Relaxed structures: TaSnS2Se2

One point defect at a time was put into TaSnS2Se2: Se vacancy; Ta vacancy; Sn-on-Ta antisite. The perfect cell has 24 atoms. Its lattice was held, and the atoms relaxed.

A neutral Se vacancy in TaSnS2Se2 (P-3m1), 24-atom cell, relaxed in r2SCAN+D3(BJ) (VASP):
{"group": "P3m1", "cell": {"a": 7.161, "c": 12.137}, "sites": [["S", "1a", 0, 0, 0.6244], ["S", "1b", "1/3", "2/3", 0.3783], ["S", "3d", 0.3287, 0.1644, 0.3762], ["S", "3d", 0.5027, 0.0054, 0.6214], ["Se", "1b", "1/3", "2/3", 0.8357], ["Se", "3d", 0.3231, 0.1615, 0.8832], ["Se", "3d", 0.5014, 0.0029, 0.1369], ["Sn", "1c", "2/3", "1/3", 0.4947], ["Sn", "3d", 0.1665, 0.333, 0.501], ["Ta", "1c", "2/3", "1/3", 0.9972], ["Ta", "3d", 0.2022, 0.4044, 0.9932]]}

A neutral Se vacancy in TaSnS2Se2 (P-3m1), 24-atom cell, relaxed in rev-vdW-DF2 (VASP):
{"group": "P3m1", "cell": {"a": 7.175, "c": 12.035}, "sites": [["S", "1b", "1/3", "2/3", 0.6288], ["S", "1c", "2/3", "1/3", 0.3757], ["S", "3d", 0.17, 0.34, 0.3726], ["S", "3d", 0.3261, 0.163, 0.6249], ["Se", "1c", "2/3", "1/3", 0.8326], ["Se", "3d", 0.1721, 0.3441, 0.8808], ["Se", "3d", 0.3314, 0.1657, 0.1395], ["Sn", "1a", 0, 0, 0.4929], ["Sn", "3d", 0.0004, 0.5002, 0.5018], ["Ta", "1a", 0, 0, 0.9985], ["Ta", "3d", 0.5346, 0.0692, 0.9927]]}

A neutral Ta vacancy in TaSnS2Se2 (P-3m1), 24-atom cell, relaxed in r2SCAN+D3(BJ) (VASP):
{"group": "P-3m1", "cell": {"a": 7.161, "c": 12.137}, "sites": [["S", "2d", "1/3", "2/3", 0.6228], ["S", "6i", 0.1664, 0.3329, 0.3771], ["Se", "2d", "1/3", "2/3", 0.1317], ["Se", "6i", 0.1689, 0.3379, 0.8768], ["Sn", "1b", 0, 0, 0.5], ["Sn", "3f", 0, 0.5, 0.5], ["Ta", "3e", 0, 0.5, 0]]}

A neutral Ta vacancy in TaSnS2Se2 (P-3m1), 24-atom cell, relaxed in rev-vdW-DF2 (VASP):
{"group": "P-3m1", "cell": {"a": 7.175, "c": 12.035}, "sites": [["S", "2d", "1/3", "2/3", 0.6266], ["S", "6i", 0.1664, 0.3328, 0.3736], ["Se", "2d", "1/3", "2/3", 0.1345], ["Se", "6i", 0.1681, 0.3363, 0.8741], ["Sn", "1b", 0, 0, 0.5], ["Sn", "3f", 0, 0.5, 0.5], ["Ta", "3e", 0, 0.5, 0]]}

A neutral Sn-on-Ta antisite in TaSnS2Se2 (P-3m1), 24-atom cell, relaxed in r2SCAN+D3(BJ) (VASP):
{"group": "P-3m1", "cell": {"a": 7.161, "c": 12.137}, "sites": [["S", "2d", "1/3", "2/3", 0.623], ["S", "6i", 0.1667, 0.3334, 0.3772], ["Se", "2d", "1/3", "2/3", 0.1309], ["Se", "6i", 0.174, 0.348, 0.8688], ["Sn", "1a", 0, 0, 0], ["Sn", "1b", 0, 0, 0.5], ["Sn", "3f", 0, 0.5, 0.5], ["Ta", "3e", 0, 0.5, 0]]}

A neutral Sn-on-Ta antisite in TaSnS2Se2 (P-3m1), 24-atom cell, relaxed in rev-vdW-DF2 (VASP):
{"group": "P-3m1", "cell": {"a": 7.175, "c": 12.035}, "sites": [["S", "2d", "1/3", "2/3", 0.6267], ["S", "6i", 0.1666, 0.3333, 0.3736], ["Se", "2d", "1/3", "2/3", 0.1337], ["Se", "6i", 0.1752, 0.3504, 0.8656], ["Sn", "1a", 0, 0, 0], ["Sn", "1b", 0, 0, 0.5], ["Sn", "3f", 0, 0.5, 0.5], ["Ta", "3e", 0, 0.5, 0]]}
